SmIr3B (Pm-3m)

This crystal was derived from SmRh3B (Pm-3m) by replacing Rh by Ir.

How was it computed?
Structure relaxed by PBEsol in the program VASP. Relaxed separately: the machine-learned potential SevenNet-l3i5 and r2SCAN (VASP).

Computing times, on virtual CPUs of a shared AMD EPYC server
Method | k-points | One run
PBEsol (VASP) | 10×10×10 | 2.2 min on 2 CPUs
r2SCAN (VASP) | 10×10×10 | 97 s on 12 CPUs
SevenNet-l3i5 | n/a | under 1 s on 1 CPU
One run is the wall time to compute the 5-atom cell from scratch, at fixed geometry with those k-points, plus any analysis of its bands, orbitals and charges, which differs between methods.

PBEsol: Without U the 4f levels lie too near the Fermi level. r2SCAN: Without U the 4f levels lie too near the Fermi level. The density of states is a broadened average over interpolated bands, and can be 20% or more from the value at the Fermi level itself. Bulk SmIr3B was computed with parallel spins. At its relaxed geometry under PBEsol, one antiparallel start ends about 25 meV per magnetic atom higher, and no other order was tried.

What does the calculation predict?
Property | Method and value
Formation energy (eV/atom) | PBEsol gives −0.392, SevenNet-l3i5 gives −0.565, r2SCAN gives −0.467
Spin moment per atom (μB) | PBEsol gives 1.01, r2SCAN gives 0.99
Volume per atom (Å³) | PBEsol gives 14.91, SevenNet-l3i5 gives 15.64, r2SCAN gives 15.22
Bulk modulus (GPa) | PBEsol gives 228, SevenNet-l3i5 gives 200, r2SCAN gives 222
Density of states at E_F (states/eV per atom) | PBEsol gives 2.02, r2SCAN gives 1.67
Shear modulus (GPa) | PBEsol gives 97, SevenNet-l3i5 gives 57, r2SCAN gives 97

It has no band gap in PBEsol, and the states at the Fermi level are mainly Sm f and Ir d. The hybrid HSE06 in the program VASP has no result, as it failed a test of convergence.

What is known of its stability?
At 0 K, SevenNet-l3i5 finds it unstable, with imaginary vibration at the zone centre (down to 82i cm⁻¹).

Where are the atoms?
The crystal is cubic (Pm-3m). Its primitive cell in fractional coordinates:
a, b, c = 4.209, 4.209, 4.209 Å; α, β, γ = 90°, 90°, 90°
B 0.5 0.5 0.5
Ir 0 0.5 0.5
Ir 0.5 0 0.5
Ir 0.5 0.5 0
Sm 0 0 0